Relaxed structures: CrTiZrN3

In CrTiZrN3, every Zr atom was replaced by Mo or Hf. Each began in the structure of CrTiZrN3, and the atoms and the lattice relaxed within its symmetry.

CrTiMoN3 (P3m1), spin-polarized, unstable to distortion according to a learned potential, relaxed in PBE (VASP):
{"group": "P3m1", "cell": {"a": 2.981, "c": 7.418}, "sites": [["Cr", "1a", 0, 0, 0.5128], ["Mo", "1c", "2/3", "1/3", 0.1663], ["N", "1a", 0, 0, 0.9868], ["N", "1b", "1/3", "2/3", 0.3488], ["N", "1c", "2/3", "1/3", 0.6601], ["Ti", "1b", "1/3", "2/3", 0.8252]]}

CrTiHfN3 (P3m1), spin-polarized, relaxed in PBE (VASP):
{"group": "P3m1", "cell": {"a": 3.093, "c": 7.274}, "sites": [["Cr", "1a", 0, 0, 0.5118], ["Hf", "1c", "2/3", "1/3", 0.1723], ["N", "1a", 0, 0, 0.9908], ["N", "1b", "1/3", "2/3", 0.3495], ["N", "1c", "2/3", "1/3", 0.6562], ["Ti", "1b", "1/3", "2/3", 0.8194]]}

CrTiMoN3 (P3m1), held on the lattice of CrTiZrN3, spin-polarized, relaxed in PBE (VASP):
{"group": "P3m1", "cell": {"a": 3.096, "c": 7.346}, "sites": [["Cr", "1a", 0, 0, 0.5074], ["Mo", "1c", "2/3", "1/3", 0.1604], ["N", "1a", 0, 0, 0.9888], ["N", "1b", "1/3", "2/3", 0.3443], ["N", "1c", "2/3", "1/3", 0.6628], ["Ti", "1b", "1/3", "2/3", 0.8364]]}
